Relaxed structures: La2Ag5Al

In La2Ag5Al, every La atom was replaced by Sc or Y. Each began in the structure of La2Ag5Al, and the atoms and the lattice relaxed within its symmetry.

Sc2Ag5Al (R-3m), held on the lattice of La2Ag5Al, relaxed in PBE (VASP):
{"group": "R-3m", "cell": {"a": 5.134, "c": 24.039}, "sites": [["Ag", "3a", 0, 0, 0], ["Ag", "6c", 0, 0, 0.1245], ["Ag", "6c", 0, 0, 0.3826], ["Al", "3b", 0, 0, 0.5], ["Sc", "6c", 0, 0, 0.2499]]}
